Li2Ag4S3 (P-3m1)

Li2Ag4S3 was modelled from Li2Ag4O3 (P-3m1; itself made from Ag2O by substitution) by replacing O by S.

We optimised the atoms and lattice with plane-wave PBE+D3(BJ) in Quantum ESPRESSO, keeping the symmetry. For comparison we relaxed it with LDA (VASP).

Computing times, on virtual CPUs of a shared server
Method | k-points | One run
PBE+D3(BJ) (Quantum ESPRESSO) | 10×10×2 | 4 min on 8 CPUs
LDA (VASP) | 10×10×2 | not given
r2SCAN+D3(BJ) (VASP) | 10×10×2 | not given
One run is the wall time to compute the 9-atom cell from scratch, at fixed geometry with those k-points, plus any analysis of its bands, orbitals and charges, which differs between methods.

The cell's proportions changed by 60% as it relaxed. A machine-learned potential finds that this structure, once disturbed, distorts and gains at least 163 meV per atom. The density of states is a broadened average over interpolated bands, and can be 20% or more from the value at the Fermi level itself. The orbitals' densities at the program's own Fermi level add up to more than the PBE+D3(BJ) density of states. Two such values in three are over 10% too low, and some by half. The formation energy's elemental references include the S8 molecule.

data_Li2Ag4S3
_symmetry_space_group_name_H-M 'P-3m1'
_symmetry_Int_Tables_number 164
_cell_length_a 3.994
_cell_length_b 3.994
_cell_length_c 11.22
_cell_angle_alpha 90
_cell_angle_beta 90
_cell_angle_gamma 120
loop_
_atom_site_label
_atom_site_fract_x
_atom_site_fract_y
_atom_site_fract_z
Li1 0.6667 0.3333 0.0719
S1 0 0 0.3217
S2 0 0 0
Ag1 0.3333 0.6667 0.2191
Ag2 0.6667 0.3333 0.4281

Property | PBE+D3(BJ) | LDA
Formation energy (eV/atom) | −0.334 | n/a
Volume per atom (Å³) | 17.23 | 16.75
Density of states at E_F (states/eV per atom) | 0.10 | 0.11

It has no band gap in PBE+D3(BJ), and the states at the Fermi level are mainly S p and Ag d.

At 0 K, local-orbital LDA in the program SIESTA finds it unstable against strain.